Relaxed structures: Au2BrCl

In Au2BrCl, every Cl atom was replaced by F or I. Each began in the structure of Au2BrCl, and the atoms and the lattice relaxed within its symmetry.

Au2BrCl (I41md), relaxed in PBE+D3(BJ):
{"group": "I4_1md", "cell": {"a": 6.925, "c": 8.784}, "sites": [["Au", "8b", 0, 0.2445, 0.1271], ["Br", "4a", 0, 0, 0.6878], ["Cl", "4a", 0, 0, 0.308]]}

Au2BrCl (I41md), relaxed in r2SCAN+D3(BJ)-ATM:
{"group": "I4_1md", "cell": {"a": 6.922, "c": 8.858}, "sites": [["Au", "8b", 0, 0.2445, 0.127], ["Br", "4a", 0, 0, 0.6908], ["Cl", "4a", 0, 0, 0.3051]]}

Au2BrF (I41md), relaxed in r2SCAN+D3(BJ)-ATM:
{"group": "I4_1md", "cell": {"a": 6.682, "c": 7.952}, "sites": [["Au", "8b", 0, 0.2362, 0.1334], ["Br", "4a", 0, 0, 0.6773], ["F", "4a", 0, 0, 0.306]]}

Au2IBr (I41md), unstable to distortion according to a learned potential, relaxed in r2SCAN+D3(BJ)-ATM:
{"group": "I4_1md", "cell": {"a": 7.26, "c": 9.577}, "sites": [["Au", "8b", 0, 0.2585, 0.1241], ["Br", "4a", 0, 0, 0.6973], ["I", "4a", 0, 0, 0.3046]]}
